Relaxed structures: La3InC

In La3InC, every In atom was replaced by Al, Sc or Y. Each began in the structure of La3InC, and the atoms and the lattice relaxed within its symmetry.

La3AlC (Pm-3m), relaxed in PBEsol (VASP):
{"group": "Pm-3m", "cell": {"a": 5.132}, "sites": [["Al", "1a", 0, 0, 0], ["C", "1b", 0.5, 0.5, 0.5], ["La", "3c", 0, 0.5, 0.5]]}

La3AlC (Pm-3m), held on the lattice of La3InC, relaxed in PBEsol (VASP):
{"group": "Pm-3m", "cell": {"a": 5.165}, "sites": [["Al", "1a", 0, 0, 0], ["C", "1b", 0.5, 0.5, 0.5], ["La", "3c", 0, 0.5, 0.5]]}
